Relaxed structures: Ba2SrLa3Ca6

In Ba2SrLa3Ca6, a fraction x of the Ba atoms was replaced by K. Every composition used one cell of 12 atoms with 2 of these sites, and the atoms and the lattice relaxed.

Ba2SrLa3Ca6 (I4mm), relaxed in SOGGA (VASP):
{"group": "I4mm", "cell": {"a": 6.085, "c": 27.553}, "sites": [["Ba", "2a", 0, 0, 0.0033], ["Ba", "2a", 0, 0, 0.5025], ["Ca", "4b", 0, 0.5, 0.0963], ["Ca", "4b", 0, 0.5, 0.2471], ["Ca", "4b", 0, 0.5, 0.4066], ["La", "2a", 0, 0, 0.1743], ["La", "2a", 0, 0, 0.3224], ["La", "2a", 0, 0, 0.6728], ["Sr", "2a", 0, 0, 0.8247]]}

Ba2SrLa3Ca6 (I4mm), relaxed in r2SCAN+rVV10+SOC (our DFT code):
{"group": "I4mm", "cell": {"a": 6.173, "c": 28.422}, "sites": [["Ba", "2a", 0, 0, 0.0037], ["Ba", "2a", 0, 0, 0.5028], ["Ca", "4b", 0, 0.5, 0.0979], ["Ca", "4b", 0, 0.5, 0.2464], ["Ca", "4b", 0, 0.5, 0.4056], ["La", "2a", 0, 0, 0.1747], ["La", "2a", 0, 0, 0.3213], ["La", "2a", 0, 0, 0.6738], ["Sr", "2a", 0, 0, 0.8238]]}

KBaSrLa3Ca6 (I4mm), relaxed in PBEsol (our DFT code):
{"group": "I4mm", "cell": {"a": 5.988, "c": 28.846}, "sites": [["Ba", "2a", 0, 0, 0.5026], ["Ca", "4b", 0, 0.5, 0.0993], ["Ca", "4b", 0, 0.5, 0.2466], ["Ca", "4b", 0, 0.5, 0.404], ["K", "2a", 0, 0, 0.0029], ["La", "2a", 0, 0, 0.178], ["La", "2a", 0, 0, 0.3191], ["La", "2a", 0, 0, 0.676], ["Sr", "2a", 0, 0, 0.8216]]}

KBaSrLa3Ca6 (I4mm), relaxed in SOGGA (VASP):
{"group": "I4mm", "cell": {"a": 5.983, "c": 28.933}, "sites": [["Ba", "2a", 0, 0, 0.5027], ["Ca", "4b", 0, 0.5, 0.0993], ["Ca", "4b", 0, 0.5, 0.2465], ["Ca", "4b", 0, 0.5, 0.4041], ["K", "2a", 0, 0, 0.003], ["La", "2a", 0, 0, 0.178], ["La", "2a", 0, 0, 0.3188], ["La", "2a", 0, 0, 0.6762], ["Sr", "2a", 0, 0, 0.8215]]}

KBaSrLa3Ca6 (I4mm), relaxed in r2SCAN+rVV10+SOC (our DFT code):
{"group": "I4mm", "cell": {"a": 6.084, "c": 29.585}, "sites": [["Ba", "2a", 0, 0, 0.503], ["Ca", "4b", 0, 0.5, 0.1], ["Ca", "4b", 0, 0.5, 0.2457], ["Ca", "4b", 0, 0.5, 0.404], ["K", "2a", 0, 0, 0.0035], ["La", "2a", 0, 0, 0.1779], ["La", "2a", 0, 0, 0.3178], ["La", "2a", 0, 0, 0.6771], ["Sr", "2a", 0, 0, 0.8212]]}

KBaSrLa3Ca6 (I4mm), relaxed in HSE06 (our DFT code):
{"group": "I4mm", "cell": {"a": 6.137, "c": 30.191}, "sites": [["Ba", "2a", 0, 0, 0.5028], ["Ca", "4b", 0, 0.5, 0.1009], ["Ca", "4b", 0, 0.5, 0.2458], ["Ca", "4b", 0, 0.5, 0.4032], ["K", "2a", 0, 0, 0.0033], ["La", "2a", 0, 0, 0.1792], ["La", "2a", 0, 0, 0.3169], ["La", "2a", 0, 0, 0.6782], ["Sr", "2a", 0, 0, 0.8201]]}

KBaSrLa3Ca6 (I4mm), relaxed in HISS (our DFT code):
{"group": "I4mm", "cell": {"a": 6.171, "c": 30.448}, "sites": [["Ba", "2a", 0, 0, 0.5028], ["Ca", "4b", 0, 0.5, 0.1009], ["Ca", "4b", 0, 0.5, 0.2458], ["Ca", "4b", 0, 0.5, 0.403], ["K", "2a", 0, 0, 0.0033], ["La", "2a", 0, 0, 0.1794], ["La", "2a", 0, 0, 0.3167], ["La", "2a", 0, 0, 0.6784], ["Sr", "2a", 0, 0, 0.8198]]}

K2SrLa3Ca6 (I4mm), relaxed in PBEsol (our DFT code):
{"group": "I4mm", "cell": {"a": 5.865, "c": 30.8}, "sites": [["Ca", "4b", 0, 0.5, 0.104], ["Ca", "4b", 0, 0.5, 0.2465], ["Ca", "4b", 0, 0.5, 0.3995], ["K", "2a", 0, 0, 0.0024], ["K", "2a", 0, 0, 0.5018], ["La", "2a", 0, 0, 0.1812], ["La", "2a", 0, 0, 0.3153], ["La", "2a", 0, 0, 0.6803], ["Sr", "2a", 0, 0, 0.8191]]}

K2SrLa3Ca6 (I4mm), relaxed in SOGGA (VASP):
{"group": "I4mm", "cell": {"a": 5.861, "c": 30.866}, "sites": [["Ca", "4b", 0, 0.5, 0.1039], ["Ca", "4b", 0, 0.5, 0.2464], ["Ca", "4b", 0, 0.5, 0.3996], ["K", "2a", 0, 0, 0.0025], ["K", "2a", 0, 0, 0.5018], ["La", "2a", 0, 0, 0.1812], ["La", "2a", 0, 0, 0.3152], ["La", "2a", 0, 0, 0.6804], ["Sr", "2a", 0, 0, 0.8191]]}

K2SrLa3Ca6 (I4mm), relaxed in HSE06 (our DFT code):
{"group": "I4mm", "cell": {"a": 6.078, "c": 31.327}, "sites": [["Ca", "4b", 0, 0.5, 0.1044], ["Ca", "4b", 0, 0.5, 0.246], ["Ca", "4b", 0, 0.5, 0.3994], ["K", "2a", 0, 0, 0.003], ["K", "2a", 0, 0, 0.5019], ["La", "2a", 0, 0, 0.1815], ["La", "2a", 0, 0, 0.3143], ["La", "2a", 0, 0, 0.6813], ["Sr", "2a", 0, 0, 0.8185]]}

K2SrLa3Ca6 (I4mm), relaxed in HISS (our DFT code):
{"group": "I4mm", "cell": {"a": 6.126, "c": 31.487}, "sites": [["Ca", "4b", 0, 0.5, 0.1044], ["Ca", "4b", 0, 0.5, 0.2461], ["Ca", "4b", 0, 0.5, 0.3993], ["K", "2a", 0, 0, 0.0031], ["K", "2a", 0, 0, 0.5017], ["La", "2a", 0, 0, 0.1816], ["La", "2a", 0, 0, 0.3141], ["La", "2a", 0, 0, 0.6816], ["Sr", "2a", 0, 0, 0.8183]]}
